Relaxed structures: FeCoPdNi

Films of FeCoPdNi with (110) faces were cut to different thicknesses. Each has the bulk's composition, and bare surfaces. The in-plane lattice was held at the bulk's, and all atoms relaxed.

The (110) surface of FeCoPdNi (P4mm), 3.6 Å film, spin-polarized, relaxed in PBEsol:
8
Lattice="7.219 0 0 0 3.6175 0 0 0 14.8087" pbc="T T F"
Pd 5.446 0 6.428
Ni 1.762 0 6.615
Fe 0.102 1.809 6.559
Co 3.518 1.809 6.703
Co 3.518 0 8.105
Fe 0.102 0 8.249
Ni 1.762 1.809 8.193
Pd 5.446 1.809 8.381

The (110) surface of FeCoPdNi (P4mm), 5.4 Å film, spin-polarized, relaxed in PBEsol:
12
Lattice="7.219 0 0 0 3.6175 0 0 0 16.6175" pbc="T T F"
Pd 5.4 0 6.368
Fe 0.158 1.809 6.549
Co 3.469 1.809 6.616
Ni 1.814 0 6.698
Fe 0.035 0 8.309
Co 3.551 0 8.309
Ni 1.806 1.809 8.309
Pd 5.414 1.809 8.309
Ni 1.814 0 9.92
Co 3.469 1.809 10.001
Fe 0.158 1.809 10.069
Pd 5.4 0 10.25

The (110) surface of FeCoPdNi (P4mm), 7.2 Å film, spin-polarized, relaxed in PBEsol:
16
Lattice="7.219 0 0 0 3.6175 0 0 0 18.4262" pbc="T T F"
Pd 5.39 0 6.334
Fe 0.184 1.809 6.578
Co 3.44 1.809 6.645
Ni 1.8 0 6.729
Co 3.556 0 8.243
Pd 5.413 1.809 8.239
Fe 0.053 0 8.305
Ni 1.821 1.809 8.382
Ni 1.821 0 10.045
Fe 0.053 1.809 10.121
Pd 5.413 0 10.188
Co 3.556 1.809 10.183
Ni 1.8 1.809 11.697
Fe 0.184 0 11.848
Co 3.44 0 11.782
Pd 5.39 1.809 12.092
